Trigonal Ga2Al4Sb5P from first principles

Ga2Al4Sb5P was derived from Ga2Al4N5P (P3m1; itself made from AlN by substitution) by replacing N by Sb.

VASP relaxed the cell in r2SCAN, with PBE PAW potentials (Al, P, Ga_d, Sb), a 520 eV cutoff, Gaussian smearing of 0.1 eV. That geometry also served for G0W0@HSE06 (VASP). A copy was also relaxed with PBEsol (VASP).

Computing times, on virtual CPUs of a shared Intel Xeon server
Method | k-points | One run
r2SCAN (VASP) | 8×8×1 | 2.6 min on 2 CPUs
PBEsol (VASP) | 8×8×1 | 2.3 min on 1 CPU
r2SCAN+SOC (VASP) | 8×8×1 | 27 min on 6 CPUs
MS1 (VASP) | 8×8×1 | 3.9 min on 1 CPU
HSE06 (VASP) | 8×8×1 | 7 min on 16 CPUs
HSE12 (VASP) | 4×4×1 | 4.6 min on 6 CPUs
G0W0@HSE06 (VASP) | 4×4×1 | 61 min on 16 CPUs
evGW0@r2SCAN (VASP) | 4×4×1 | 30 min on 16 CPUs
One run is the wall time to compute the 12-atom cell from scratch, at fixed geometry with those k-points, plus any analysis of its bands, orbitals and charges, which differs between methods. HSE06 (VASP) takes its exact exchange from every second k-point along each axis.

An atom moved by 0.8 Å as the cell relaxed, so its bonds may not be those that it was built with. The G0W0@HSE06 gap is rough, as its basis and k-mesh aren't fully converged. Spin-orbit coupling is left out of the properties listed below, though the crystal holds Sb. The formation energy's elemental references include orthorhombic P. Optical values are for the mean permittivity over polarisations, from direct transitions, broadened by 0.1 eV or more, and lack excitons, local fields and phonons. They have a k-mesh of their own (12×12×2), which can leave them a few per cent off. For G0W0@HSE06 they come from the transitions of r2SCAN, all moved by the difference between the direct gaps, which can jump by a few tenths of an eV where that gap changes its k-point or its bands. The onset of absorption is not the band gap. In tests on known crystals, it was typically 23% too low in PBEsol and 8% too low in r2SCAN.

The crystal is trigonal (P3m1). Its primitive cell in POSCAR format:
Ga2Al4Sb5P
1.0
4.2632 0 0
-2.1316 3.692 0
0 0 21.1451
Sb Al P Ga
5 4 1 2
Direct
0.6667 0.3333 0.1348
0 0 0.62
0.6667 0.3333 0.4503
0 0 0.9633
0.6667 0.3333 0.7915
0.6667 0.3333 0.3233
0.6667 0.3333 0.6647
0 0 0.8366
0.6667 0.3333 0.0082
0 0 0.293
0 0 0.18
0 0 0.4943

Band gap (eV): r2SCAN gives 0.34, G0W0@HSE06 gives 0.90, PBEsol gives 0.00
Formation energy (eV/atom): r2SCAN gives −0.261, PBEsol gives −0.130
Volume per atom (Å³): r2SCAN gives 27.73, PBEsol gives 27.50
Onset of strong absorption (10 per μm), in eV: r2SCAN gives 2.38, G0W0@HSE06 gives 2.84

In r2SCAN the valence edge is mainly Sb p. The self-consistent evGW0@r2SCAN in the program VASP gives a band gap of 0.80 eV.

At 0 K, the machine-learned potential PET-OMat-S finds no imaginary vibration in a supercell of 48 atoms.